Relaxed structures: KTl2TaO4

In KTl2TaO4, every K atom was replaced by Na, Rb, Ag or Cs. Each began in the structure of KTl2TaO4, and the atoms and the lattice relaxed within its symmetry.

KTl2TaO4 (Cm), relaxed in HSE06 (our DFT code):
{"group": "Cm", "cell": {"a": 10.639, "b": 6.489, "c": 6.002, "beta": 121.07}, "sites": [["K", "2a", 0.0009, 0, 0.0009], ["O", "2a", 0.2312, 0.5, 0.9486], ["O", "2a", 0.4693, 0.5, 0.5155], ["O", "4b", 0.1835, 0.2747, 0.3478], ["Ta", "2a", 0.2686, 0.5, 0.2853], ["Tl", "2a", 0.0243, 0.5, 0.4976], ["Tl", "2a", 0.238, 0, 0.6861]]}

KTl2TaO4 (Cm), relaxed in N12 (VASP):
{"group": "Cm", "cell": {"a": 10.566, "b": 6.435, "c": 5.985, "beta": 121.41}, "sites": [["K", "2a", 0.4996, 0.5, 0.9996], ["O", "2a", 0.0297, 0, 0.4801], ["O", "2a", 0.2683, 0, 0.0509], ["O", "4b", 0.3171, 0.2268, 0.6542], ["Ta", "2a", 0.2315, 0, 0.7146], ["Tl", "2a", 0.2606, 0.5, 0.3119], ["Tl", "2a", 0.4769, 0, 0.5048]]}

NaTl2TaO4 (Cm), relaxed in PBEsol (our DFT code):
{"group": "Cm", "cell": {"a": 10.162, "b": 6.182, "c": 5.621, "beta": 121.87}, "sites": [["Na", "2a", 0.4939, 0.5, 0.9885], ["O", "2a", 0.0259, 0, 0.4246], ["O", "2a", 0.241, 0, 0.0579], ["O", "4b", 0.3349, 0.2366, 0.6889], ["Ta", "2a", 0.2314, 0, 0.7188], ["Tl", "2a", 0.2497, 0.5, 0.284], ["Tl", "2a", 0.489, 0, 0.5188]]}

NaTl2TaO4 (Cm), relaxed in r2SCAN (our DFT code):
{"group": "Cm", "cell": {"a": 10.232, "b": 6.205, "c": 5.613, "beta": 121.52}, "sites": [["Na", "2a", 0.007, 0, 0.0133], ["O", "2a", 0.2617, 0.5, 0.9435], ["O", "2a", 0.4715, 0.5, 0.5737], ["O", "4b", 0.1651, 0.2641, 0.3081], ["Ta", "2a", 0.2685, 0.5, 0.2804], ["Tl", "2a", 0.0125, 0.5, 0.4861], ["Tl", "2a", 0.2479, 0, 0.7163]]}

NaTl2TaO4 (Cm), relaxed in N12 (VASP):
{"group": "Cm", "cell": {"a": 10.237, "b": 6.244, "c": 5.683, "beta": 122.2}, "sites": [["Na", "2a", 0.0071, 0, 0.0127], ["O", "2a", 0.2629, 0.5, 0.9519], ["O", "2a", 0.4704, 0.5, 0.5773], ["O", "4b", 0.165, 0.2661, 0.3054], ["Ta", "2a", 0.2681, 0.5, 0.2813], ["Tl", "2a", 0.0155, 0.5, 0.4872], ["Tl", "2a", 0.2453, 0, 0.7084]]}

RbTl2TaO4 (Cm), relaxed in PBEsol (our DFT code):
{"group": "Cm", "cell": {"a": 10.575, "b": 6.39, "c": 6.081, "beta": 121.79}, "sites": [["O", "2a", 0.2113, 0.5, 0.9419], ["O", "2a", 0.4749, 0.5, 0.4921], ["O", "4b", 0.1928, 0.271, 0.3686], ["Rb", "2a", 0.4954, 0.5, 0.9898], ["Ta", "2a", 0.2691, 0.5, 0.2871], ["Tl", "2a", 0.0186, 0.5, 0.4861], ["Tl", "2a", 0.2444, 0, 0.6954]]}

RbTl2TaO4 (Cm), relaxed in r2SCAN (our DFT code):
{"group": "Cm", "cell": {"a": 10.643, "b": 6.399, "c": 6.116, "beta": 121.81}, "sites": [["O", "2a", 0.026, 0, 0.5146], ["O", "2a", 0.2916, 0, 0.0578], ["O", "4b", 0.3042, 0.2286, 0.6282], ["Rb", "2a", 0.0047, 0, 0.0115], ["Ta", "2a", 0.2307, 0, 0.713], ["Tl", "2a", 0.2566, 0.5, 0.3036], ["Tl", "2a", 0.4826, 0, 0.5134]]}

RbTl2TaO4 (Cm), relaxed in N12 (VASP):
{"group": "Cm", "cell": {"a": 10.69, "b": 6.49, "c": 6.137, "beta": 121.31}, "sites": [["O", "2a", 0.2167, 0.5, 0.9506], ["O", "2a", 0.4698, 0.5, 0.4919], ["O", "4b", 0.1919, 0.275, 0.363], ["Rb", "2a", 0.4973, 0.5, 0.9932], ["Ta", "2a", 0.2687, 0.5, 0.2873], ["Tl", "2a", 0.0261, 0.5, 0.4994], ["Tl", "2a", 0.2369, 0, 0.6812]]}

AgTl2TaO4 (Cm), relaxed in PBEsol (our DFT code):
{"group": "Cm", "cell": {"a": 10.14, "b": 6.002, "c": 5.783, "beta": 124.14}, "sites": [["Ag", "2a", 0.484, 0.5, 0.9751], ["O", "2a", 0.2515, 0.5, 0.9471], ["O", "2a", 0.4857, 0.5, 0.5882], ["O", "4b", 0.167, 0.2577, 0.3147], ["Ta", "2a", 0.2715, 0.5, 0.2877], ["Tl", "2a", 0.0059, 0.5, 0.4704], ["Tl", "2a", 0.2668, 0, 0.7318]]}

AgTl2TaO4 (Cm), relaxed in r2SCAN (our DFT code):
{"group": "Cm", "cell": {"a": 10.236, "b": 6.092, "c": 5.726, "beta": 122.28}, "sites": [["Ag", "2a", 0.4953, 0.5, 0.989], ["O", "2a", 0.2529, 0.5, 0.9426], ["O", "2a", 0.4772, 0.5, 0.5718], ["O", "4b", 0.1693, 0.2611, 0.3173], ["Ta", "2a", 0.2702, 0.5, 0.283], ["Tl", "2a", 0.0091, 0.5, 0.4805], ["Tl", "2a", 0.256, 0, 0.728]]}

AgTl2TaO4 (Cm), relaxed in N12 (VASP):
{"group": "Cm", "cell": {"a": 10.257, "b": 6.157, "c": 5.763, "beta": 122.96}, "sites": [["Ag", "2a", 0.0043, 0, 0.0067], ["O", "2a", 0.0242, 0, 0.4215], ["O", "2a", 0.2439, 0, 0.0495], ["O", "4b", 0.3315, 0.2361, 0.6881], ["Ta", "2a", 0.23, 0, 0.7159], ["Tl", "2a", 0.2477, 0.5, 0.2821], ["Tl", "2a", 0.4875, 0, 0.5185]]}

CsTl2TaO4 (Cm), unstable to distortion according to a learned potential, relaxed in PBEsol (our DFT code):
{"group": "Cm", "cell": {"a": 10.688, "b": 6.413, "c": 6.267, "beta": 121.84}, "sites": [["Cs", "2a", 0.0061, 0, 0.0207], ["O", "2a", 0.0272, 0, 0.5405], ["O", "2a", 0.3066, 0, 0.0532], ["O", "4b", 0.2965, 0.2288, 0.6143], ["Ta", "2a", 0.2309, 0, 0.7108], ["Tl", "2a", 0.2593, 0.5, 0.3105], ["Tl", "2a", 0.4778, 0, 0.506]]}

CsTl2TaO4 (Cm), unstable to distortion according to a learned potential, relaxed in r2SCAN (our DFT code):
{"group": "Cm", "cell": {"a": 10.771, "b": 6.423, "c": 6.334, "beta": 122.0}, "sites": [["Cs", "2a", 0.0055, 0, 0.0231], ["O", "2a", 0.0285, 0, 0.5493], ["O", "2a", 0.3121, 0, 0.0519], ["O", "4b", 0.2918, 0.2286, 0.6097], ["Ta", "2a", 0.2307, 0, 0.7108], ["Tl", "2a", 0.2609, 0.5, 0.3118], ["Tl", "2a", 0.4793, 0, 0.504]]}

CsTl2TaO4 (Cm), unstable to distortion according to a learned potential, relaxed in N12 (VASP):
{"group": "Cm", "cell": {"a": 10.805, "b": 6.523, "c": 6.339, "beta": 121.17}, "sites": [["Cs", "2a", 0.4952, 0.5, 0.9828], ["O", "2a", 0.1994, 0.5, 0.9559], ["O", "2a", 0.4678, 0.5, 0.4591], ["O", "4b", 0.2021, 0.276, 0.3802], ["Ta", "2a", 0.2688, 0.5, 0.2892], ["Tl", "2a", 0.0307, 0.5, 0.5099], ["Tl", "2a", 0.233, 0, 0.6722]]}

AgTl2TaO4 (Cm), held on the lattice of KTl2TaO4, relaxed in HSE06 (our DFT code):
{"group": "Cm", "cell": {"a": 10.639, "b": 6.49, "c": 6.002, "beta": 121.07}, "sites": [["Ag", "2a", 0.4984, 0.5, 0.0048], ["O", "2a", 0.0397, 0, 0.4306], ["O", "2a", 0.2318, 0, 0.0237], ["O", "4b", 0.3318, 0.2262, 0.6914], ["Ta", "2a", 0.2312, 0, 0.7141], ["Tl", "2a", 0.2732, 0.5, 0.3345], ["Tl", "2a", 0.4629, 0, 0.4798]]}

AgTl2TaO4 (Cm), held on the lattice of KTl2TaO4, relaxed in PBEsol (our DFT code):
{"group": "Cm", "cell": {"a": 10.46, "b": 6.348, "c": 5.931, "beta": 121.58}, "sites": [["Ag", "2a", 0.4994, 0.5, 0.9943], ["O", "2a", 0.2675, 0.5, 0.9696], ["O", "2a", 0.4659, 0.5, 0.5785], ["O", "4b", 0.1659, 0.2681, 0.3059], ["Ta", "2a", 0.2695, 0.5, 0.2855], ["Tl", "2a", 0.0313, 0.5, 0.5106], ["Tl", "2a", 0.2338, 0, 0.6792]]}

AgTl2TaO4 (Cm), held on the lattice of KTl2TaO4, relaxed in r2SCAN (our DFT code):
{"group": "Cm", "cell": {"a": 10.533, "b": 6.361, "c": 5.944, "beta": 121.38}, "sites": [["Ag", "2a", 0.4979, 0.5, 0.0044], ["O", "2a", 0.0354, 0, 0.4297], ["O", "2a", 0.2353, 0, 0.033], ["O", "4b", 0.3322, 0.2311, 0.6908], ["Ta", "2a", 0.2311, 0, 0.7161], ["Tl", "2a", 0.2659, 0.5, 0.3154], ["Tl", "2a", 0.4708, 0, 0.4903]]}

AgTl2TaO4 (Cm), held on the lattice of KTl2TaO4, relaxed in N12 (VASP):
{"group": "Cm", "cell": {"a": 10.566, "b": 6.435, "c": 5.985, "beta": 121.41}, "sites": [["Ag", "2a", 0.002, 0, 0.9973], ["O", "2a", 0.2709, 0.5, 0.9788], ["O", "2a", 0.4605, 0.5, 0.5751], ["O", "4b", 0.1668, 0.2721, 0.3036], ["Ta", "2a", 0.2689, 0.5, 0.2858], ["Tl", "2a", 0.0374, 0.5, 0.5213], ["Tl", "2a", 0.2262, 0, 0.6641]]}
